Relaxed structures: HoAuPb

Films of HoAuPb with (110) faces were cut to different thicknesses. Each has the bulk's composition, and bare surfaces. The in-plane lattice was held at the bulk's, and all atoms relaxed.

HoAuPb (F-43m), spin-polarized, relaxed in PBEsol:
{"group": "F-43m", "cell": {"a": 6.785}, "sites": [["Au", "4c", 0.25, 0.25, 0.25], ["Ho", "4a", 0, 0, 0], ["Pb", "4b", 0, 0, 0.5]]}

HoAuPb (F-43m), spin-polarized, relaxed in r2SCAN:
{"group": "F-43m", "cell": {"a": 6.852}, "sites": [["Au", "4c", 0.25, 0.25, 0.25], ["Ho", "4a", 0, 0, 0], ["Pb", "4b", 0, 0, 0.5]]}

The (110) surface of HoAuPb (F-43m), 4.8 Å film, spin-polarized, relaxed in PBEsol:
6
Lattice="6.7847 0 0 0 4.7975 0 0 0 15.3987" pbc="T T F"
Pb 0.004 2.399 6.393
Au 5.098 0 6.59
Ho 3.378 2.399 6.584
Ho 6.771 0 8.815
Au 1.706 2.399 8.809
Pb 3.397 0 9.006

The (110) surface of HoAuPb (F-43m), 4.8 Å film, spin-polarized, relaxed in r2SCAN:
6
Lattice="6.8526 0 0 0 4.8455 0 0 0 15.3987" pbc="T T F"
Pb 0.02 2.423 6.341
Au 5.134 0 6.562
Ho 3.412 2.423 6.619
Ho 6.838 0 8.78
Au 1.708 2.423 8.836
Pb 3.446 0 9.057
